Relaxed structures: Pb2CdS3

In Pb2CdS3, a fraction x of the S atoms was replaced by Se. Every composition used one cell of 12 atoms with 6 of these sites, and the atoms and the lattice relaxed.

Pb2CdSe3 (C2/m), relaxed in r2SCAN:
{"group": "C2/m", "cell": {"a": 7.419, "b": 12.736, "c": 4.216, "beta": 124.62}, "sites": [["Cd", "2b", 0, 0.5, 0], ["Pb", "4g", 0, 0.1669, 0], ["Se", "2c", 0, 0, 0.5], ["Se", "4h", 0, 0.3503, 0.5]]}
